Crystal record: Sr3Dy2CoCd4 (P4/mmm)

The starting structure is that of Sr5Cd4Zn (P4/mmm), with the Sr on one of its sites replaced by Dy, and Zn replaced by Co.

VASP relaxed the atoms and the lattice in PBE, with PBE PAW potentials (Co, Sr_sv, Cd, Dy_3), a 520 eV cutoff, Gaussian smearing of 0.1 eV and 7×7×2 k-points along the computed cell's own vectors. The spins are collinear and spin–orbit coupling is left out, so no moment has an orbital part. An atom's moment is the part within a sphere round it, so the atoms' moments needn't add up to the cell's. In a test, such moments on V to Ni lay typically 0.2 to 0.4 μB from measured ordered moments. In a test, a search of spin orders like the one below ended with antiparallel spins for three in four known antiferromagnets, and with parallel ones for seven in eight ferromagnets.

Computing times, on virtual CPUs of a shared Intel Xeon server
Method | k-points | Work | Runs | Total CPU time
PBE (VASP) | 7×7×2 | 1 cell of 10 atoms, relaxed | 10 | 11 h
A total includes any relaxation, mostly from another method's geometry, and further runs for band edges, spin states, other properties or references, whose cells and meshes can differ.

The 4f electrons of Dy are frozen in the core, as in Dy³⁺, so no computed moment includes theirs. By Hund's rules the free ion has 10 μB, from spin and orbit together, and a crystal's field can lower that. The PBE formation energy is against the pure elements, each relaxed by the same method, and has no fitted corrections. In a test on known compounds, such values lay typically 0.05 eV per atom from measured enthalpies, and over 0.18 in one case of ten. It doesn't show whether the crystal is stable against other compounds.

Net spin moment of the 10-atom cell, without the 4f electrons of Dy: PBE gives 0.96 μB
Formation energy: PBE gives −0.120 eV/atom
Volume: PBE gives 28.74 Å³ per atom

In PBE the state given has parallel spins, and no gap or one of under 0.1 eV. Its spins started with sizes of 2.5 μB on Co. The crystal was first relaxed from a start with parallel spins, and two other patterns of signs were then tried at that geometry. The first state is the one given. The nearest other had antiparallel spins that cancel, and lay 6 meV per atom of Co above it. So small a difference leaves the true order open. The relaxation kept the symmetry of the atoms and their starting spins. Any distortions of under 0.02 Å were then averaged out.

The crystal is tetragonal, P4/mmm (No. 123), with a = 3.833 Å, c = 19.557 Å. These and the sites are of the conventional cell, and the computed one has 10 atoms.

Element | Site | Position | Spin moment in PBE, without the 4f electrons of Dy (μB)
Co | 1a | 0, 0, 0 | 1.47
Sr | 2h | 1/2, 1/2, 0.0914 | −0.07
Sr | 1d | 1/2, 1/2, 1/2 | 0.00
Cd | 2g | 0, 0, 0.2069 | 0.00
Cd | 2g | 0, 0, 0.3856 | 0.00
Dy | 2h | 1/2, 1/2, 0.2971 | 0.01